Relaxed structures: CdHg5Te6

Shear strain was applied to CdHg5Te6 between [1-100] and [0001]. The strain is the decrease of the right angle between them, in hundredths of a radian. Indices refer to the conventional cell of the ordered crystal (P31m). On the hexagonal axes of the simpler crystal in which Hg and Cd aren't told apart, [0001] is of the type <0001> and [1-100] is of the type <11-20>. Only the atoms relaxed in the strained cells.

CdHg5Te6 (P31m), relaxed in LAK (VASP):
{"group": "P31m", "cell": {"a": 8.208, "c": 7.805}, "sites": [["Cd", "1a", 0, 0, 0.4998], ["Hg", "2b", "1/3", "2/3", 0.5013], ["Hg", "3c", 0, 0.3331, 0.0008], ["Te", "1a", 0, 0, 0.8728], ["Te", "2b", "1/3", "2/3", 0.8747], ["Te", "3c", 0, 0.333, 0.3743]]}

CdHg5Te6 (P31m), +0.75% shear strain between [1-100] and [0001], relaxed in PBEsol (VASP):
12
Lattice="6.8958 0.0259 -3.9813 -6.8958 -0.0259 -3.9813 0.0283 7.5572 0" pbc="T T T"
Hg 2.295 0.013 -6.635
Te -2.283 2.822 -6.634
Te 2.31 2.84 -6.634
Cd 0.012 3.779 -5.308
Hg 4.608 3.801 -5.308
Te -4.569 6.593 -5.308
Te 0.028 6.602 -5.308
Hg -0.003 0.004 -2.655
Hg 4.595 0.021 -2.654
Te 0.013 2.831 -2.657
Hg 2.309 3.792 -1.327
Te -2.271 6.602 -1.327

CdHg5Te6 (P31m), +1.5% shear strain between [1-100] and [0001], relaxed in PBEsol (VASP):
12
Lattice="6.8958 0.0517 -3.9813 -6.8958 -0.0517 -3.9813 0.0567 7.5572 0" pbc="T T T"
Hg 2.292 0.022 -6.636
Te -2.269 2.813 -6.634
Cd 0.023 3.779 -5.308
Hg 4.619 3.818 -5.308
Te -4.542 6.576 -5.308
Te 0.057 6.602 -5.308
Hg -0.006 0.004 -2.655
Hg 4.592 0.038 -2.654
Te -4.573 2.797 -2.653
Te 0.027 2.831 -2.657
Hg 2.32 3.801 -1.328
Te -2.243 6.593 -1.327

CdHg5Te6 (P31m), +2.25% shear strain between [1-100] and [0001], relaxed in PBEsol (VASP):
12
Lattice="6.8958 0.0776 -3.9813 -6.8958 -0.0776 -3.9813 0.085 7.5572 0" pbc="T T T"
Hg 2.29 0.031 -6.636
Te -2.256 2.804 -6.634
Cd 0.033 3.779 -5.308
Hg 4.63 3.835 -5.308
Te -4.514 6.559 -5.308
Te 0.085 6.602 -5.308
Hg -0.009 0.004 -2.655
Hg 4.589 0.054 -2.653
Te -4.559 2.781 -2.653
Te 0.041 2.831 -2.657
Hg 2.331 3.809 -1.328
Te -2.215 6.585 -1.327

CdHg5Te6 (P31m), +2.25% shear strain between [1-100] and [0001], relaxed in LAK (VASP) (doubtful: the differences between the cells may be largely numerical noise or rounding):
12
Lattice="7.1103 0.0802 -4.1051 -7.1103 -0.0802 -4.1051 0.0876 7.805 0" pbc="T T T"
Hg 2.347 0.035 -6.841
Te -2.327 2.894 -6.838
Cd 0.042 3.877 -5.473
Hg 4.781 3.976 -5.463
Te -4.657 6.78 -5.475
Te 0.083 6.8 -5.475
Hg -0.012 0.008 -2.749
Hg 4.735 0.06 -2.738
Te -4.691 2.869 -2.736
Te 0.044 2.922 -2.734
Hg 2.405 3.95 -1.367
Te -2.288 6.806 -1.372
